Relaxed structures: CdHg2SeTe2

In CdHg2SeTe2, one Te atom in 10 was replaced by Cl, Sb or Bi. All runs used one cell of 30 atoms, in which the atoms and the lattice relaxed.

CdHg2SeTe2 (I-4m2), relaxed in r2SCAN+D4:
{"group": "I-4m2", "cell": {"a": 4.538, "c": 19.226}, "sites": [["Cd", "2a", 0, 0, 0], ["Hg", "4e", 0, 0, 0.3261], ["Se", "2d", 0, 0.5, 0.75], ["Te", "4f", 0, 0.5, 0.0868]]}

CdHg2SeTe2 (I-4m2), relaxed in HISS:
{"group": "I-4m2", "cell": {"a": 4.53, "c": 19.077}, "sites": [["Cd", "2a", 0, 0, 0], ["Hg", "4e", 0, 0, 0.3265], ["Se", "2d", 0, 0.5, 0.75], ["Te", "4f", 0, 0.5, 0.0872]]}

Cl substituting for Te in CdHg2SeTe2 (I-4m2), 1 in 10, relaxed in r2SCAN:
30
Lattice="4.5747 9.0923 0 -9.1409 4.5419 0 2.2831 -6.8171 9.695" pbc="T T T"
Cd 0.11 4.541 0.051
Cd -4.676 9.093 0.051
Te -4.57 2.271 1.652
Te 0.042 2.253 1.686
Te -4.616 6.809 1.693
Te 0.049 6.825 1.693
Te -4.608 11.381 1.686
Hg -6.852 2.259 3.305
Hg -2.289 2.283 3.305
Hg -2.283 6.817 3.286
Hg 2.265 2.242 3.434
Hg 2.31 6.85 3.434
Se -2.206 4.545 4.822
Se -2.36 9.089 4.822
Se 2.239 -0.051 4.877
Se -2.239 0.051 4.877
Se 2.287 4.546 4.873
Hg -4.605 -0.318 5.971
Hg -4.536 4.86 5.971
Hg 0 0 6.445
Hg 4.528 4.477 6.379
Hg 0.047 4.616 6.379
Te 0.125 -2.317 8.053
Te -4.527 -2.197 8.069
Te 4.527 2.197 8.069
Te -0.125 2.317 8.053
Cl -4.57 2.271 8.3
Cd -2.181 -2.256 9.683
Cd 2.181 2.256 9.683
Cd -2.283 6.817 9.672

Cl substituting for Te in CdHg2SeTe2 (I-4m2), 1 in 10, relaxed in PBEsol:
30
Lattice="4.5215 9.0024 0 -9.0343 4.4969 0 2.2564 -6.7497 9.618" pbc="T T T"
Cd 0.115 4.496 0.037
Cd -4.628 9.003 0.037
Te -4.517 2.248 1.638
Te 0.045 2.237 1.669
Te -4.557 6.745 1.674
Te 0.044 6.755 1.674
Te -4.558 11.262 1.669
Hg -6.777 2.237 3.279
Hg -2.258 2.26 3.279
Hg -2.256 6.75 3.27
Hg 2.249 2.223 3.401
Hg 2.273 6.779 3.401
Se 2.214 -0.051 4.832
Se -2.214 0.051 4.832
Se -2.187 4.5 4.782
Se 2.261 4.501 4.834
Se -2.326 8.999 4.782
Hg -4.547 -0.306 5.971
Hg -4.487 4.803 5.971
Hg 4.484 4.447 6.323
Hg 0.038 4.556 6.323
Hg 0 0 6.378
Te 0.12 -2.287 7.985
Te -4.476 -2.195 8.012
Te 4.476 2.195 8.012
Te -0.12 2.287 7.985
Cl -4.517 2.248 8.2
Cd -2.155 -2.235 9.611
Cd 2.155 2.235 9.611
Cd -2.256 6.75 9.608

Cl substituting for Te in CdHg2SeTe2 (I-4m2), 1 in 10, relaxed in r2SCAN+D4:
30
Lattice="4.5565 9.0423 0 -9.104 4.5166 0 2.2737 -6.7794 9.6408" pbc="T T T"
Cd 0.124 4.519 0.033
Cd -4.672 9.04 0.033
Te -4.552 2.258 1.647
Te 0.055 2.246 1.67
Te -4.599 6.777 1.687
Te 0.052 6.782 1.687
Te -4.602 11.313 1.67
Hg -6.838 2.235 3.274
Hg -2.266 2.281 3.274
Hg -2.274 6.779 3.273
Hg 2.258 2.215 3.43
Hg 2.298 6.827 3.43
Se -2.191 4.519 4.802
Se 2.278 4.521 4.845
Se -2.357 9.04 4.802
Se 2.227 -0.069 4.856
Se -2.227 0.069 4.856
Hg -4.587 -0.274 5.951
Hg -4.517 4.791 5.951
Hg 4.503 4.433 6.349
Hg 0.054 4.609 6.349
Hg 0 0 6.416
Te 0.127 -2.312 8.007
Te -4.504 -2.164 8.028
Te 4.504 2.164 8.028
Te -0.127 2.312 8.007
Cl -4.552 2.258 8.194
Cd -2.167 -2.241 9.634
Cd 2.167 2.241 9.634
Cd -2.274 6.779 9.615

Cl substituting for Te in CdHg2SeTe2 (I-4m2), 1 in 10, relaxed in HSE06:
30
Lattice="4.5777 9.098 0 -9.1468 4.5447 0 2.2845 -6.8214 9.7382" pbc="T T T"
Cd 0.071 4.547 0.072
Cd -4.64 9.096 0.072
Te -4.573 2.272 1.666
Te 0.017 2.252 1.699
Te -4.605 6.803 1.706
Te 0.036 6.839 1.706
Te -4.586 11.39 1.699
Hg -6.843 2.269 3.333
Hg -2.304 2.276 3.333
Hg -2.285 6.821 3.308
Hg 2.26 2.27 3.406
Hg 2.318 6.828 3.406
Se -2.228 4.547 4.847
Se -2.341 9.096 4.847
Se -2.247 0.026 4.878
Se 2.247 -0.026 4.878
Se 2.289 4.549 4.892
Hg -4.594 -0.352 6.009
Hg -4.553 4.897 6.009
Hg 0 0 6.438
Hg 4.539 4.508 6.397
Hg 0.038 4.59 6.397
Te 0.112 -2.301 8.08
Te -4.537 -2.226 8.097
Te 4.537 2.226 8.097
Te -0.112 2.301 8.08
Cl -4.573 2.272 8.434
Cd -2.194 -2.263 9.721
Cd 2.194 2.263 9.721
Cd -2.285 6.821 9.717

Sb substituting for Te in CdHg2SeTe2 (I-4m2), 1 in 10, spin-polarized, relaxed in r2SCAN:
30
Lattice="4.5676 9.1287 0 -9.1384 4.566 0 2.2854 -6.8473 9.5628" pbc="T T T"
Te -4.569 2.283 1.669
Te -0.035 2.284 1.652
Te -4.54 6.844 1.657
Te -0.031 6.851 1.657
Te -4.536 11.41 1.652
Hg 2.28 2.272 3.258
Hg 2.288 6.857 3.258
Hg -6.846 2.297 3.363
Hg -2.293 2.269 3.363
Hg -2.285 6.847 3.381
Se 2.284 4.564 4.732
Se -2.309 -0.026 4.776
Se 2.309 0.026 4.776
Se -2.295 4.558 4.796
Se -2.276 9.136 4.796
Hg 0 0 6.161
Hg 0.014 4.526 6.202
Hg 4.554 4.602 6.202
Hg -4.564 0.145 6.382
Hg -4.575 4.421 6.382
Te -4.583 -2.309 7.862
Te -0.049 -2.259 7.887
Te 0.049 2.259 7.887
Te 4.583 2.309 7.862
Sb -4.569 2.283 8.027
Cd 2.247 -2.279 9.53
Cd -2.247 2.279 9.53
Cd -2.285 6.847 9.541
Cd -2.335 -2.291 9.555
Cd 2.335 2.291 9.555

Sb substituting for Te in CdHg2SeTe2 (I-4m2), 1 in 10, spin-polarized, relaxed in PBEsol:
30
Lattice="4.5262 9.0346 0 -9.0605 4.5214 0 2.2672 -6.778 9.4883" pbc="T T T"
Te -0.025 2.27 1.637
Te -4.513 6.782 1.642
Te -0.021 6.774 1.642
Te -4.509 11.286 1.637
Te -4.53 2.261 1.655
Hg -2.269 2.247 3.327
Hg -6.792 2.275 3.327
Hg 2.258 2.253 3.253
Hg -2.267 6.778 3.334
Hg 2.268 6.782 3.253
Se -2.286 -0.019 4.744
Se 2.286 0.019 4.744
Se 2.263 4.517 4.712
Se -2.277 4.513 4.755
Se -2.258 9.043 4.755
Hg 0 0 6.137
Hg 0.007 4.481 6.162
Hg 4.519 4.554 6.162
Hg -4.528 0.103 6.3
Hg -4.533 4.418 6.3
Te -4.546 -2.284 7.812
Te -0.046 -2.238 7.836
Te 0.046 2.238 7.836
Te 4.546 2.284 7.812
Sb -4.53 2.261 7.925
Cd 2.24 -2.254 9.446
Cd -2.24 2.254 9.446
Cd -2.313 -2.266 9.487
Cd 2.313 2.266 9.487
Cd -2.267 6.778 9.482

Sb substituting for Te in CdHg2SeTe2 (I-4m2), 1 in 10, spin-polarized, relaxed in r2SCAN+D4:
30
Lattice="4.5523 9.0953 0 -9.0966 4.5436 0 2.2721 -6.8195 9.5174" pbc="T T T"
Te -0.038 2.273 1.647
Te -4.513 6.816 1.648
Te -0.031 6.823 1.648
Te -4.506 11.366 1.647
Te -4.548 2.272 1.659
Hg 2.273 2.262 3.237
Hg 2.28 6.834 3.237
Hg -6.811 2.288 3.352
Hg -2.286 2.256 3.352
Hg -2.272 6.819 3.371
Se 2.276 4.548 4.702
Se -2.304 -0.029 4.757
Se 2.304 0.029 4.757
Se -2.284 4.539 4.775
Se -2.26 9.1 4.775
Hg 0 0 6.128
Hg 0.021 4.507 6.169
Hg 4.532 4.589 6.169
Hg -4.549 0.144 6.353
Hg -4.548 4.4 6.353
Te -4.566 -2.303 7.82
Te -0.051 -2.25 7.847
Te 0.051 2.25 7.847
Te 4.566 2.303 7.82
Sb -4.548 2.272 7.996
Cd -2.328 -2.283 9.508
Cd 2.231 -2.273 9.487
Cd -2.231 2.273 9.487
Cd 2.328 2.283 9.508
Cd -2.272 6.819 9.495

Sb substituting for Te in CdHg2SeTe2 (I-4m2), 1 in 10, spin-polarized, relaxed in HSE06:
30
Lattice="4.5423 9.075 0 -9.1302 4.5603 0 2.2939 -6.8177 9.6331" pbc="T T T"
Te -4.565 2.28 1.691
Te -0.024 2.276 1.663
Te -4.555 6.819 1.681
Te -0.033 6.816 1.681
Te -4.564 11.359 1.663
Hg 2.268 2.266 3.306
Hg 2.274 6.809 3.306
Hg -6.853 2.286 3.367
Hg -2.277 2.274 3.367
Hg -2.294 6.818 3.377
Se -2.282 -0.014 4.804
Se 2.282 0.014 4.804
Se -2.293 4.545 4.828
Se 2.271 4.538 4.795
Se -2.295 9.091 4.828
Hg 0 0 6.246
Hg -0.008 4.523 6.266
Hg 4.55 4.552 6.266
Hg -4.536 0.146 6.374
Hg -4.594 4.414 6.374
Te -4.564 -2.267 7.929
Te 4.564 2.267 7.929
Te -0.034 -2.259 7.954
Sb -4.565 2.28 8.05
Te 0.034 2.259 7.954
Cd -2.316 -2.275 9.632
Cd 2.272 -2.263 9.601
Cd -2.272 2.263 9.601
Cd 2.316 2.275 9.632
Cd -2.294 6.818 9.613

Sb substituting for Te in CdHg2SeTe2 (I-4m2), 1 in 10, spin-polarized, relaxed in HISS:
30
Lattice="4.5131 9.0089 0 -9.0751 4.5289 0 2.281 -6.7689 9.5702" pbc="T T T"
Cd -4.583 4.515 -0.001
Cd 0.021 9.023 -0.001
Te -4.538 2.264 1.681
Te -0.027 2.261 1.658
Te -4.527 6.773 1.677
Te -0.035 6.764 1.677
Te -4.535 11.277 1.658
Hg -6.808 2.267 3.346
Hg -2.267 2.262 3.346
Hg 2.254 2.256 3.282
Hg 2.259 6.752 3.282
Hg -2.281 6.769 3.362
Se -2.266 -0.014 4.768
Se 2.266 0.014 4.768
Se -2.282 4.513 4.8
Se 2.257 4.504 4.77
Se -2.28 9.025 4.8
Hg 0 0 6.202
Hg -0.01 4.49 6.227
Hg 4.523 4.519 6.227
Hg -4.498 0.143 6.319
Hg -4.577 4.386 6.319
Te -4.538 -2.245 7.875
Te -0.033 -2.243 7.901
Te 0.033 2.243 7.901
Te 4.538 2.245 7.875
Sb -4.538 2.264 7.989
Cd 2.262 -2.248 9.536
Cd -2.262 2.248 9.536
Cd -2.281 6.769 9.554

Bi substituting for Te in CdHg2SeTe2 (I-4m2), 1 in 10, spin-polarized, relaxed in r2SCAN:
30
Lattice="4.5438 9.0958 0 -9.1819 4.5952 0 2.319 -6.8455 9.6277" pbc="T T T"
Cd -0.179 4.601 0.039
Cd -4.459 9.09 0.039
Te -0.045 2.278 1.642
Te -4.593 11.413 1.642
Te -4.591 2.298 1.674
Te -4.556 6.822 1.701
Te -0.082 6.869 1.701
Hg 2.273 2.318 3.261
Hg 2.271 6.778 3.261
Hg -6.877 2.284 3.371
Hg -2.305 2.311 3.371
Hg -2.319 6.845 3.488
Se -2.276 -0.024 4.74
Se 2.276 0.024 4.74
Se 2.272 4.548 4.79
Se -2.332 4.543 4.862
Se -2.306 9.148 4.862
Hg 0 0 6.179
Hg -0.015 4.538 6.266
Hg 4.559 4.558 6.266
Hg -4.455 0.174 6.354
Hg -4.727 4.421 6.354
Te -4.582 -2.261 7.909
Te -0.063 -2.245 7.92
Te 0.063 2.245 7.92
Te 4.582 2.261 7.909
Bi -4.591 2.298 8.155
Cd -2.344 -2.285 9.617
Cd 2.344 2.285 9.617
Cd -2.319 6.845 9.578

Bi substituting for Te in CdHg2SeTe2 (I-4m2), 1 in 10, spin-polarized, relaxed in PBEsol:
30
Lattice="4.5194 9.0293 0 -9.0798 4.5352 0 2.2802 -6.7823 9.5356" pbc="T T T"
Cd -0.127 4.547 0.012
Cd -4.433 9.017 0.012
Te -0.032 2.265 1.639
Te -4.528 11.299 1.639
Te -4.54 2.268 1.665
Te -4.522 6.766 1.671
Te -0.038 6.799 1.671
Hg -6.806 2.281 3.335
Hg -2.274 2.254 3.335
Hg 2.251 2.272 3.261
Hg 2.269 6.757 3.261
Hg -2.28 6.782 3.376
Se -2.271 -0.024 4.74
Se 2.271 0.024 4.74
Se 2.26 4.515 4.744
Se -2.278 4.508 4.78
Se -2.282 9.057 4.78
Hg 0 0 6.156
Hg -0.001 4.492 6.201
Hg 4.52 4.538 6.201
Hg -4.506 0.094 6.277
Hg -4.574 4.441 6.277
Te -4.551 -2.271 7.851
Te -0.068 -2.234 7.863
Te 0.068 2.234 7.863
Te 4.551 2.271 7.851
Bi -4.54 2.268 8.017
Cd -2.324 -2.27 9.534
Cd 2.324 2.27 9.534
Cd -2.28 6.782 9.518

Bi substituting for Te in CdHg2SeTe2 (I-4m2), 1 in 10, spin-polarized, relaxed in r2SCAN+D4:
30
Lattice="4.5209 9.0417 0 -9.1448 4.5726 0 2.312 -6.8072 9.5882" pbc="T T T"
Cd -0.202 4.58 0.033
Cd -4.422 9.034 0.033
Te -0.055 2.267 1.63
Te -4.569 11.348 1.63
Te -4.572 2.286 1.667
Te -4.518 6.786 1.705
Te -0.106 6.828 1.705
Hg 2.267 2.334 3.218
Hg 2.254 6.707 3.218
Hg -6.849 2.239 3.36
Hg -2.296 2.333 3.36
Hg -2.312 6.807 3.521
Se -2.254 -0.027 4.681
Se 2.254 0.027 4.681
Se 2.26 4.521 4.78
Se -2.339 4.516 4.881
Se -2.285 9.099 4.881
Hg 0 0 6.125
Hg -4.366 0.215 6.318
Hg -4.778 4.357 6.318
Hg -0.015 4.52 6.259
Hg 4.536 4.521 6.259
Te -4.562 -2.219 7.87
Te -0.078 -2.223 7.882
Te 0.078 2.223 7.882
Te 4.562 2.219 7.87
Bi -4.572 2.286 8.158
Cd -2.312 6.807 9.532
Cd -2.344 -2.266 9.582
Cd 2.344 2.266 9.582

Bi substituting for Te in CdHg2SeTe2 (I-4m2), 1 in 10, spin-polarized, relaxed in HSE06:
30
Lattice="4.5289 9.0657 0 -9.1638 4.586 0 2.3175 -6.8258 9.6581" pbc="T T T"
Cd -4.655 4.553 0.003
Cd -0.149 4.591 0.019
Cd -4.486 9.06 0.019
Cd 0.02 9.099 0.003
Te -4.582 2.293 1.696
Te -0.039 2.278 1.653
Te -4.561 6.81 1.717
Te -0.074 6.842 1.717
Te -4.595 11.374 1.653
Hg 2.262 2.319 3.28
Hg 2.267 6.747 3.28
Hg -6.878 2.266 3.362
Hg -2.286 2.32 3.362
Hg -2.317 6.826 3.454
Se -2.25 -0.017 4.751
Se 2.25 0.017 4.751
Se 2.264 4.533 4.83
Se -2.318 4.541 4.873
Se -2.317 9.11 4.873
Hg 0 0 6.234
Hg -4.437 0.179 6.322
Hg -4.726 4.407 6.322
Hg -0.029 4.544 6.309
Hg 4.558 4.522 6.309
Te -4.572 -2.221 7.948
Te 4.572 2.221 7.948
Te -0.065 -2.251 7.962
Te 0.065 2.251 7.962
Bi -4.582 2.293 8.15
Cd -2.317 6.826 9.623
